Computed properties of W2Si3C5 (R3m)

The starting structure is that of SiC (F-43m), with 2/5 of the Si replaced by W in one ordered arrangement.

Method
PBEsol: plane-wave DFT (VASP), gave the structure
PET-OMAD-S: machine-learned potential, relaxed for itself

Computing times, on virtual CPUs of a shared server
Method | k-points | One run
PBEsol (VASP) | 11×11×11 | 3.7 min on 2 CPUs
SCAN (VASP) | 11×11×11 | 7.6 min on 4 CPUs
PET-OMAD-S | n/a | under 1 s on 1 CPU
One run is the wall time to compute the 10-atom cell from scratch, at fixed geometry with those k-points, plus any analysis of its bands, orbitals and charges, which differs between methods.

The density of states is a broadened average over interpolated bands, and can be 20% or more from the value at the Fermi level itself. The formation energy's elemental references include diamond-cubic C. The k-mesh alone can make changes of about 3% in the density of states, so its trend here is hardly resolved.

Structure
data_W2Si3C5
_symmetry_space_group_name_H-M 'R3m'
_symmetry_Int_Tables_number 160
_cell_length_a 3.097
_cell_length_b 3.097
_cell_length_c 40.619
_cell_angle_alpha 90
_cell_angle_beta 90
_cell_angle_gamma 120
loop_
_atom_site_label
_atom_site_fract_x
_atom_site_fract_y
_atom_site_fract_z
C1 0 0 0.9981
C2 0 0 0.3934
C3 0 0 0.8015
C4 0 0 0.2081
C5 0 0 0.6028
Si1 0 0 0.0452
Si2 0 0 0.2548
Si3 0 0 0.6499
W1 0 0 0.4451
W2 0 0 0.8509

Stability
At 0 K, PET-OMAD-S finds no imaginary vibration in a supercell of 40 atoms. In PBEsol it is unstable against its elements.

Properties
Formation energy (eV/atom): PBEsol gives 0.116, PET-OMAD-S gives 0.120
Volume per atom (Å³): PBEsol gives 11.25, PET-OMAD-S gives 11.25
Bulk modulus (GPa): PET-OMAD-S gives 230
Density of states at E_F (states/eV per atom): PBEsol gives 0.27

It has no band gap in PBEsol, and the states at the Fermi level are mainly W d.